Relaxed structures: TiPt2Se6

A uniaxial stress strained TiPt2Se6 along [1-100]. Positive strain is tensile. The atoms and the rest of the lattice relaxed, so that the only stress is the imposed one.

TiPt2Se6 (P-3m1), -1.2% uniaxial strain along [1-100], relaxed in PBE+D3(BJ) (VASP):
{"group": "C2/m", "cell": {"a": 6.31, "b": 3.701, "c": 15.731, "beta": 90.45}, "sites": [["Pt", "4i", 0.0005, 0, 0.341], ["Se", "4i", 0.166, 0.5, 0.7442], ["Se", "4i", 0.1669, 0.5, 0.4253], ["Se", "4i", 0.1674, 0.5, 0.0941], ["Ti", "2a", 0, 0, 0]]}

TiPt2Se6 (P-3m1), +1.2% uniaxial strain along [1-100], relaxed in PBE+D3(BJ) (VASP):
{"group": "C2/m", "cell": {"a": 6.464, "b": 3.675, "c": 15.589, "beta": 90.41}, "sites": [["Pt", "4i", 0.0004, 0, 0.3414], ["Se", "4i", 0.166, 0.5, 0.9059], ["Se", "4i", 0.1665, 0.5, 0.5748], ["Se", "4i", 0.1674, 0.5, 0.2566], ["Ti", "2a", 0, 0, 0]]}

TiPt2Se6 (P-3m1), +2.4% uniaxial strain along [1-100], relaxed in PBE+D3(BJ) (VASP):
{"group": "C2/m", "cell": {"a": 6.541, "b": 3.662, "c": 15.515, "beta": 90.81}, "sites": [["Pt", "4i", 0.0012, 0, 0.3416], ["Se", "4i", 0.1654, 0.5, 0.9059], ["Se", "4i", 0.1659, 0.5, 0.5746], ["Se", "4i", 0.1684, 0.5, 0.257], ["Ti", "2a", 0, 0, 0]]}

TiPt2Se6 (P-3m1), +2.4% uniaxial strain along [1-100], other dimensions held, relaxed in PBE+D3(BJ) (VASP):
{"group": "C2/m", "cell": {"a": 6.54, "b": 3.688, "c": 15.659, "beta": 90.0}, "sites": [["Pt", "4i", 0.0018, 0, 0.6583], ["Se", "4i", 0.1672, 0.5, 0.4244], ["Se", "4i", 0.1676, 0.5, 0.0932], ["Se", "4i", 0.1709, 0.5, 0.742], ["Ti", "2a", 0, 0, 0]]}
